Computed properties of NbCu5 (Cmmm)

This crystal was built from NbNi5 (Cmmm) by replacing Ni by Cu.

How was it computed?
Structure relaxed by r2SCAN in a DFT program. Relaxed separately: the machine-learned potential MACE-MPA-0.

Computing times, on virtual CPUs of a shared AMD EPYC server
Method | k-points | One run
r2SCAN | 12×12×11 | 2 min on 1 CPU
r2SCAN+rVV10 | 12×12×11 | 1.7 min on 2 CPUs
MACE-MPA-0 | n/a | under 1 s on 1 CPU
One run is the wall time to compute the 6-atom cell from scratch, at fixed geometry with those k-points, plus any analysis of its bands, orbitals and charges, which differs between methods.

The cell's proportions changed by 57% as it relaxed. A machine-learned potential finds that this structure, once disturbed, distorts and gains at least 38 meV per atom. The density of states is a broadened average over interpolated bands, and can be 20% or more from the value at the Fermi level itself.

Where are the atoms?
data_NbCu5
_symmetry_space_group_name_H-M 'Cmmm'
_symmetry_Int_Tables_number 65
_cell_length_a 4.323
_cell_length_b 8.109
_cell_length_c 4.344
_cell_angle_alpha 90
_cell_angle_beta 90
_cell_angle_gamma 90
loop_
_atom_site_label
_atom_site_fract_x
_atom_site_fract_y
_atom_site_fract_z
Cu1 0 0.5 0.5
Cu2 0 0.3302 0
Cu3 0 0.1751 0.5
Nb1 0 0 0

What does the calculation predict?
Property | r2SCAN | MACE-MPA-0
Formation energy (eV/atom) | 0.113 | 0.110
Volume per atom (Å³) | 12.69 | 13.12
Bulk modulus (GPa) | n/a | 157
Density of states at E_F (states/eV per atom) | 0.37 | n/a
Highest phonon at Γ (cm⁻¹) | 251 | 231

It has no band gap in r2SCAN, and the states at the Fermi level are mainly Nb d and Cu d.

What is known of its stability?
At 0 K, r2SCAN finds it unstable, with imaginary vibration at the zone centre (down to 42i cm⁻¹). In r2SCAN it is unstable against its elements.